Crystal record: ZnPb3O4 (Pmm2)

This crystal was modelled from MgSn3O4 (Pmm2; itself made from SnO by substitution) by replacing Mg by Zn, then replacing Sn by Pb.

Method
The geometry is from r2SCAN+rVV10 (our DFT code, 500 eV cutoff) under symmetry constraints. Single-point runs followed with the hybrid HSE06 (our DFT code) and the hybrid r2SCAN0+SOC (our DFT code). Values from rVV10 (our DFT code) follow a separate relaxation.

Computing times, on virtual CPUs of a shared AMD EPYC server
Method | k-points | One run
r2SCAN+rVV10 (our DFT code) | 10×5×8 | 1.8 min on 1 CPU
rVV10 (our DFT code) | 10×5×8 | 71 s on 1 CPU
r2SCAN (our DFT code) | 10×5×8 | 62 s on 1 CPU
MS-PBEl (VASP) | 10×5×8 | not given
HSE06 (our DFT code) | 10×5×8 | 68 s on 8 CPUs
r2SCAN0+SOC (our DFT code) | 6×3×5 | 3.6 min on 8 CPUs
One run is the wall time to compute the 8-atom cell from scratch, at fixed geometry with those k-points, plus any analysis of its bands, orbitals and charges, which differs between methods.

r2SCAN0 is a global hybrid on r2SCAN. r2SCAN0 typically makes a semiconductor's gap 0.7 eV too wide.

Structure
The crystal is orthorhombic (Pmm2). Its primitive cell in extended XYZ format, in Å:
8
Lattice="3.903 0 0 0 8.0724 0 0 0 4.7449" pbc="T T T"
O 1.951 0 0.037
O 0 5.997 0.146
O 1.951 4.036 0.086
O 0 2.075 0.146
Zn 0 4.036 0.502
Pb 0 0 1.261
Pb 1.951 6.045 3.656
Pb 1.951 2.028 3.656

Zn has 4 O at 1.99 to 2.00 Å; Pb has 4 O at 2.30 to 2.36 Å.

Properties
Property | Method and value
Band gap (eV) | r2SCAN+rVV10 gives 2.03, HSE06 gives 2.51, rVV10 gives 1.63, r2SCAN0+SOC gives 3.34
Formation energy (eV/atom) | r2SCAN+rVV10 gives −1.241, rVV10 gives −1.201
Volume per atom (Å³) | r2SCAN+rVV10 gives 18.69, rVV10 gives 19.30
Bulk modulus (GPa) | rVV10 gives 29
Harmonic-mean electron mass (m_e) | r2SCAN+rVV10 gives 0.714, HSE06 gives 0.615, rVV10 gives 0.801
Harmonic-mean hole mass (m_e) | HSE06 gives 1.31
Shear modulus (GPa) | rVV10 gives 12

In r2SCAN+rVV10 the gap is indirect; the conduction edge is mainly Pb p and O p. Local-orbital vdW-DF-C09 in the program SIESTA has no result, as its relaxation didn't settle in 14 steps.

Stability
At 0 K, r2SCAN+rVV10 finds no imaginary vibration at the zone centre.